Relaxed structures: Sc2MoAl3

In Sc2MoAl3, one Sc atom in 16 was replaced by Nb or Hf. All runs used one cell of 48 atoms, in which the atoms and the lattice relaxed.

Sc2MoAl3 (R-3m), relaxed in PBEsol:
{"group": "R-3m", "cell": {"a": 5.328, "c": 12.988}, "sites": [["Al", "9d", 0, 0.5, 0.5], ["Mo", "3a", 0, 0, 0], ["Sc", "6c", 0, 0, 0.3707]]}

Sc2MoAl3 (R-3m), relaxed in r2SCAN+D3(BJ)-ATM:
{"group": "R-3m", "cell": {"a": 5.334, "c": 13.042}, "sites": [["Al", "9d", 0, 0.5, 0.5], ["Mo", "3a", 0, 0, 0], ["Sc", "6c", 0, 0, 0.3708]]}

Nb substituting for Sc in Sc2MoAl3 (R-3m), 1 in 16, relaxed in r2SCAN:
{"group": "R3m", "cell": {"a": 10.68, "c": 26.108}, "sites": [["Al", "9b", 0.0832, 0.1665, 0.4164], ["Al", "9b", 0.0839, 0.1678, 0.9157], ["Al", "9b", 0.1641, 0.0821, 0.0837], ["Al", "9b", 0.1671, 0.0835, 0.5835], ["Al", "18c", 0.0002, 0.2504, 0.7506], ["Al", "18c", 0.0006, 0.2471, 0.2502], ["Mo", "3a", 0, 0, 0.5001], ["Mo", "3a", 0, 0, 0.9998], ["Mo", "9b", 0.1671, 0.3342, 0.3336], ["Mo", "9b", 0.1716, 0.3432, 0.8333], ["Nb", "3a", 0, 0, 0.1824], ["Sc", "3a", 0, 0, 0.3116], ["Sc", "3a", 0, 0, 0.6858], ["Sc", "3a", 0, 0, 0.8141], ["Sc", "9b", 0.0007, 0.5004, 0.3149], ["Sc", "9b", 0.0008, 0.5004, 0.815], ["Sc", "9b", 0.0013, 0.5007, 0.1858], ["Sc", "9b", 0.167, 0.3341, 0.0184]]}

Nb substituting for Sc in Sc2MoAl3 (R-3m), 1 in 16, relaxed in PBEsol:
{"group": "R3m", "cell": {"a": 10.627, "c": 25.933}, "sites": [["Al", "9b", 0.0833, 0.1665, 0.4165], ["Al", "9b", 0.0839, 0.1678, 0.9156], ["Al", "9b", 0.1642, 0.0821, 0.0836], ["Al", "9b", 0.1671, 0.0835, 0.5835], ["Al", "18c", 0.0002, 0.2505, 0.7507], ["Al", "18c", 0.0005, 0.2471, 0.2503], ["Mo", "3a", 0, 0, 0.5001], ["Mo", "3a", 0, 0, 0.9996], ["Mo", "9b", 0.1672, 0.3344, 0.3336], ["Mo", "9b", 0.1714, 0.3429, 0.8333], ["Nb", "3a", 0, 0, 0.1824], ["Sc", "3a", 0, 0, 0.3119], ["Sc", "3a", 0, 0, 0.6857], ["Sc", "3a", 0, 0, 0.814], ["Sc", "9b", 0.0006, 0.5003, 0.3149], ["Sc", "9b", 0.0014, 0.5007, 0.815], ["Sc", "9b", 0.0015, 0.5008, 0.1858], ["Sc", "9b", 0.167, 0.3339, 0.0185]]}

Nb substituting for Sc in Sc2MoAl3 (R-3m), 1 in 16, relaxed in r2SCAN+D3(BJ)-ATM:
{"group": "R3m", "cell": {"a": 10.639, "c": 26.037}, "sites": [["Al", "9b", 0.0833, 0.1665, 0.4164], ["Al", "9b", 0.0839, 0.1678, 0.9157], ["Al", "9b", 0.1642, 0.0821, 0.0837], ["Al", "9b", 0.167, 0.0835, 0.5835], ["Al", "18c", 0.0002, 0.2504, 0.7506], ["Al", "18c", 0.0005, 0.2471, 0.2502], ["Mo", "3a", 0, 0, 0.5001], ["Mo", "3a", 0, 0, 0.9998], ["Mo", "9b", 0.1671, 0.3342, 0.3336], ["Mo", "9b", 0.1715, 0.343, 0.8333], ["Nb", "3a", 0, 0, 0.1825], ["Sc", "3a", 0, 0, 0.3117], ["Sc", "3a", 0, 0, 0.6858], ["Sc", "3a", 0, 0, 0.814], ["Sc", "9b", 0.0007, 0.5003, 0.3148], ["Sc", "9b", 0.0007, 0.5004, 0.815], ["Sc", "9b", 0.0013, 0.5007, 0.1859], ["Sc", "9b", 0.167, 0.3341, 0.0185]]}

Hf substituting for Sc in Sc2MoAl3 (R-3m), 1 in 16, relaxed in r2SCAN:
{"group": "R3m", "cell": {"a": 10.695, "c": 26.155}, "sites": [["Al", "9b", 0.0833, 0.1666, 0.4165], ["Al", "9b", 0.0837, 0.1673, 0.9162], ["Al", "9b", 0.1656, 0.0828, 0.0833], ["Al", "9b", 0.1669, 0.0835, 0.5835], ["Al", "18c", 0.0001, 0.2501, 0.7503], ["Al", "18c", 0.0003, 0.2481, 0.2502], ["Hf", "3a", 0, 0, 0.1842], ["Mo", "3a", 0, 0, 0.5001], ["Mo", "3a", 0, 0, 0.9998], ["Mo", "9b", 0.1671, 0.3341, 0.3335], ["Mo", "9b", 0.1693, 0.3386, 0.8333], ["Sc", "3a", 0, 0, 0.3136], ["Sc", "3a", 0, 0, 0.6855], ["Sc", "3a", 0, 0, 0.8143], ["Sc", "9b", 0.0002, 0.5001, 0.3148], ["Sc", "9b", 0.0006, 0.5003, 0.1856], ["Sc", "9b", 0.1667, 0.3335, 0.0186], ["Sc", "9b", 0.1669, 0.3338, 0.1481]]}

Hf substituting for Sc in Sc2MoAl3 (R-3m), 1 in 16, relaxed in PBEsol:
{"group": "R3m", "cell": {"a": 10.644, "c": 25.976}, "sites": [["Al", "9b", 0.0833, 0.1666, 0.4166], ["Al", "9b", 0.0836, 0.1672, 0.9161], ["Al", "9b", 0.1657, 0.0829, 0.0832], ["Al", "9b", 0.1669, 0.0834, 0.5834], ["Al", "18c", 0.0001, 0.2501, 0.7503], ["Al", "18c", 0.0003, 0.2484, 0.2502], ["Hf", "3a", 0, 0, 0.1842], ["Mo", "3a", 0, 0, 0.5001], ["Mo", "3a", 0, 0, 0.9997], ["Mo", "9b", 0.1671, 0.3341, 0.3335], ["Mo", "9b", 0.1694, 0.3388, 0.8333], ["Sc", "3a", 0, 0, 0.3137], ["Sc", "3a", 0, 0, 0.6856], ["Sc", "3a", 0, 0, 0.8143], ["Sc", "9b", 0.0002, 0.5001, 0.3147], ["Sc", "9b", 0.0007, 0.5004, 0.1856], ["Sc", "9b", 0.1667, 0.3334, 0.0186], ["Sc", "9b", 0.1668, 0.3336, 0.1481]]}

Hf substituting for Sc in Sc2MoAl3 (R-3m), 1 in 16, relaxed in r2SCAN+D3(BJ)-ATM:
{"group": "R3m", "cell": {"a": 10.654, "c": 26.084}, "sites": [["Al", "9b", 0.0833, 0.1666, 0.4166], ["Al", "9b", 0.0836, 0.1673, 0.9161], ["Al", "9b", 0.1656, 0.0828, 0.0833], ["Al", "9b", 0.1669, 0.0834, 0.5835], ["Al", "18c", 0.0001, 0.2501, 0.7503], ["Al", "18c", 0.0003, 0.2481, 0.2502], ["Hf", "3a", 0, 0, 0.1843], ["Mo", "3a", 0, 0, 0.5001], ["Mo", "3a", 0, 0, 0.9998], ["Mo", "9b", 0.167, 0.3341, 0.3335], ["Mo", "9b", 0.1692, 0.3385, 0.8333], ["Sc", "3a", 0, 0, 0.3136], ["Sc", "3a", 0, 0, 0.6856], ["Sc", "3a", 0, 0, 0.8142], ["Sc", "9b", 0.0002, 0.5001, 0.3147], ["Sc", "9b", 0.0006, 0.5003, 0.1857], ["Sc", "9b", 0.1667, 0.3335, 0.0186], ["Sc", "9b", 0.1669, 0.3338, 0.148]]}
